Relaxed structures: Bi2Te3

Biaxial strain was applied to Bi2Te3 in the (100) plane. Positive strain is tensile. The atoms and the rest of the lattice relaxed, so that the only stress is the imposed one.

Bi2Te3 (Fdd2), -2% biaxial strain in the (100) plane, relaxed in PBEsol (VASP):
{"group": "Fdd2", "cell": {"a": 13.648, "b": 13.757, "c": 7.14}, "sites": [["Bi", "16b", 0.0552, 0.3697, 0.5058], ["Te", "8a", 0, 0, 0.3621], ["Te", "16b", 0.1055, 0.3018, 0.1033]]}

Bi2Te3 (Fdd2), -1% biaxial strain in the (100) plane, relaxed in PBEsol (VASP):
{"group": "Fdd2", "cell": {"a": 13.517, "b": 13.897, "c": 7.213}, "sites": [["Bi", "16b", 0.0552, 0.3714, 0.5051], ["Te", "8a", 0, 0, 0.3585], ["Te", "16b", 0.1032, 0.3017, 0.1057]]}

Bi2Te3 (Fdd2), +1% biaxial strain in the (100) plane, relaxed in PBEsol (VASP):
{"group": "Fdd2", "cell": {"a": 13.279, "b": 14.178, "c": 7.359}, "sites": [["Bi", "16b", 0.0552, 0.1257, 0.9963], ["Te", "8a", 0, 0, 0.6487], ["Te", "16b", 0.099, 0.1987, 0.3892]]}

Bi2Te3 (Fdd2), +2% biaxial strain in the (100) plane, relaxed in PBEsol (VASP):
{"group": "Fdd2", "cell": {"a": 13.167, "b": 14.318, "c": 7.432}, "sites": [["Bi", "16b", 0.055, 0.3756, 0.5031], ["Te", "8a", 0, 0, 0.3474], ["Te", "16b", 0.097, 0.301, 0.1133]]}

Bi2Te3 (Fdd2), +2% biaxial strain in the (100) plane, other dimensions held, relaxed in PBEsol (VASP):
{"group": "Fdd2", "cell": {"a": 13.393, "b": 14.318, "c": 7.432}, "sites": [["Bi", "16b", 0.0547, 0.3752, 0.5033], ["Te", "8a", 0, 0, 0.3459], ["Te", "16b", 0.0998, 0.3005, 0.1138]]}
